Relaxed structures: Zn2HgS3

In Zn2HgS3, every S atom was replaced by Se or Te. Each began in the structure of Zn2HgS3, and the atoms and the lattice relaxed within its symmetry.

Zn2HgS3 (P1), relaxed in HSE06:
12
Lattice="-1.9908 3.311 -0.0152 -6.0169 -3.3365 0.0705 3.9419 -0.0646 8.9241" pbc="T T T"
S -2.149 -0.081 1.435
S -6.05 0.075 1.618
Hg -0.618 1.006 2.951
Zn -2.959 -1.818 3.09
S -4.95 -1.656 4.609
S -1.215 -1.639 4.608
Zn -2.31 -0.046 5.963
Zn 1.923 -0.008 5.986
S -0.977 1.55 7.308
S -3.232 -1.647 7.504
Hg -0.882 -1.362 8.885
Zn 0.953 1.698 8.887

Zn2HgS3 (P1), relaxed in PBEsol:
12
Lattice="-1.9625 3.2749 -0.0152 -5.9284 -3.2985 0.036 3.9217 -0.0426 8.7963" pbc="T T T"
S -2.145 -0.094 1.394
S -5.995 0.075 1.592
Hg -0.661 1.081 2.922
Zn -2.907 -1.78 3.022
S -4.828 -1.617 4.525
S -1.134 -1.612 4.497
Zn -2.236 -0.038 5.849
Zn 1.949 0.004 5.901
S -0.908 1.523 7.171
S -3.133 -1.619 7.368
Hg -0.837 -1.321 8.729
Zn 0.959 1.672 8.753

Zn2HgS3 (P1), relaxed in r2SCAN:
12
Lattice="-1.9905 3.291 -0.0204 -6.0151 -3.3161 0.0603 3.9578 -0.0681 8.9088" pbc="T T T"
S -2.159 -0.09 1.422
S -6.054 0.072 1.617
Hg -0.618 0.998 2.948
Zn -2.953 -1.815 3.082
S -4.929 -1.65 4.597
S -1.21 -1.635 4.593
Zn -2.307 -0.05 5.942
Zn 1.939 -0.011 5.975
S -0.952 1.522 7.269
S -3.225 -1.639 7.48
Hg -0.843 -1.324 8.854
Zn 0.97 1.69 8.862

Zn2HgS3 (P1), relaxed in r2SCAN+rVV10:
12
Lattice="-1.9721 3.2752 -0.0158 -5.9581 -3.2993 0.0488 3.9282 -0.0515 8.8802" pbc="T T T"
S -2.152 -0.086 1.414
S -6.007 0.072 1.611
Hg -0.638 1.036 2.947
Zn -2.926 -1.787 3.061
S -4.867 -1.62 4.574
S -1.168 -1.617 4.56
Zn -2.256 -0.038 5.917
Zn 1.933 0.001 5.955
S -0.923 1.52 7.246
S -3.178 -1.615 7.449
Hg -0.855 -1.341 8.813
Zn 0.959 1.683 8.843

Zn2HgSe3 (P1), relaxed in PBEsol:
12
Lattice="-2.0575 3.4441 -0.0212 -6.2113 -3.4666 0.0256 4.1291 -0.0504 9.175" pbc="T T T"
Se -2.261 -0.1 1.447
Se -6.32 0.072 1.648
Hg -0.707 1.165 3.042
Zn -3.025 -1.898 3.139
Se -5.045 -1.701 4.71
Se -1.137 -1.686 4.658
Zn -2.377 -0.065 6.076
Zn 2.029 0 6.167
Se -0.942 1.574 7.467
Se -3.222 -1.74 7.686
Hg -0.809 -1.337 9.127
Zn 1.03 1.774 9.108

Zn2HgSe3 (P1), relaxed in r2SCAN:
12
Lattice="-2.0858 3.4601 -0.0267 -6.3 -3.4846 0.0519 4.1646 -0.0773 9.2935" pbc="T T T"
Se -2.275 -0.096 1.48
Se -6.371 0.065 1.675
Hg -0.666 1.088 3.066
Zn -3.077 -1.922 3.204
Se -5.151 -1.733 4.785
Se -1.214 -1.714 4.759
Zn -2.43 -0.078 6.177
Zn 2.022 -0.014 6.243
Se -0.988 1.58 7.574
Se -3.325 -1.754 7.801
Zn 1.035 1.783 9.227
Hg -0.831 -1.366 9.255

Zn2HgSe3 (P1), relaxed in r2SCAN+rVV10:
12
Lattice="-2.0654 3.4406 -0.0227 -6.2368 -3.464 0.0393 4.1326 -0.0614 9.2597" pbc="T T T"
Se -2.266 -0.093 1.47
Se -6.324 0.064 1.666
Hg -0.687 1.122 3.067
Zn -3.046 -1.898 3.179
Se -1.172 -1.694 4.722
Se -5.083 -1.704 4.757
Zn -2.38 -0.065 6.148
Zn 2.017 -0.004 6.218
Se -0.957 1.573 7.545
Se -3.27 -1.733 7.764
Hg -0.834 -1.368 9.209
Zn 1.029 1.777 9.202

Zn2HgTe3 (P1), relaxed in PBEsol:
12
Lattice="-2.2012 3.7229 -0.0217 -6.6282 -3.7371 0.0119 4.425 -0.0496 9.7614" pbc="T T T"
Te -2.387 -0.109 1.536
Te -6.764 0.084 1.724
Zn -3.231 -2.02 3.31
Hg -0.874 1.442 3.252
Te -1.167 -1.836 4.932
Te -5.386 -1.85 4.985
Zn -2.49 -0.067 6.461
Zn 2.192 -0.016 6.556
Te -0.996 1.698 7.958
Te -3.374 -1.899 8.16
Hg -0.86 -1.466 9.722
Zn 1.121 1.878 9.692

Zn2HgTe3 (P1), relaxed in r2SCAN+rVV10:
12
Lattice="-2.2102 3.7278 -0.0229 -6.6586 -3.7438 0.0192 4.4379 -0.0553 9.8722" pbc="T T T"
Te -2.386 -0.105 1.561
Te -6.767 0.075 1.744
Hg -0.873 1.437 3.287
Zn -3.257 -2.013 3.354
Te -5.425 -1.864 5.041
Te -1.193 -1.851 5
Zn -2.476 -0.066 6.545
Zn 2.199 -0.019 6.624
Te -1.01 1.71 8.06
Te -3.418 -1.892 8.251
Hg -0.889 -1.506 9.827
Zn 1.122 1.874 9.811

Zn2HgSe3 (P1), held on the lattice of Zn2HgS3, relaxed in HSE06:
12
Lattice="-1.9901 3.3113 -0.0141 -6.0168 -3.3379 0.0735 3.9368 -0.0637 8.9224" pbc="T T T"
Se -2.268 -0.068 1.441
Se -6.171 0.024 1.623
Hg -0.72 1.112 3.012
Zn -2.93 -1.863 3.062
Se -4.874 -1.564 4.611
Se -1.084 -1.606 4.554
Zn -2.36 -0.09 5.963
Zn 1.852 -0.005 5.983
Se -0.911 1.452 7.28
Se -3.152 -1.72 7.546
Hg -0.842 -1.367 8.877
Zn 0.963 1.765 8.905

Zn2HgSe3 (P1), held on the lattice of Zn2HgS3, relaxed in PBEsol:
12
Lattice="-1.9626 3.2745 -0.0147 -5.9289 -3.2983 0.0362 3.9212 -0.0417 8.7959" pbc="T T T"
Se -2.295 -0.051 1.419
Se -6.143 0.02 1.568
Zn -2.82 -1.921 2.98
Hg -0.666 1.052 2.982
Se -1.018 -1.542 4.48
Se -4.738 -1.445 4.501
Zn -2.392 -0.094 5.87
Zn 1.744 0.032 5.881
Se -0.818 1.387 7.123
Se -3.029 -1.77 7.429
Hg -0.723 -1.253 8.726
Zn 1.014 1.864 8.765

Zn2HgSe3 (P1), held on the lattice of Zn2HgS3, relaxed in r2SCAN:
12
Lattice="-1.9909 3.2909 -0.0214 -6.0155 -3.3155 0.0591 3.9606 -0.0696 8.9099" pbc="T T T"
Se -2.281 -0.069 1.429
Se -6.181 0.025 1.612
Zn -2.916 -1.867 3.049
Hg -0.689 1.063 3.005
Se -1.08 -1.594 4.542
Se -4.85 -1.542 4.592
Zn -2.364 -0.092 5.943
Zn 1.858 0.001 5.973
Se -0.879 1.424 7.239
Se -3.133 -1.717 7.526
Hg -0.797 -1.332 8.848
Zn 0.983 1.762 8.878

Zn2HgSe3 (P1), held on the lattice of Zn2HgS3, relaxed in r2SCAN+rVV10:
12
Lattice="-1.9722 3.2753 -0.0161 -5.9593 -3.2998 0.0488 3.9292 -0.052 8.8806" pbc="T T T"
Se -2.284 -0.057 1.429
Se -6.146 0.019 1.597
Zn -2.869 -1.883 3.024
Hg -0.678 1.051 3.005
Se -1.052 -1.566 4.526
Se -4.788 -1.492 4.56
Zn -2.358 -0.085 5.929
Zn 1.8 0.017 5.943
Se -0.847 1.409 7.212
Se -3.084 -1.73 7.497
Hg -0.77 -1.297 8.812
Zn 0.996 1.814 8.857
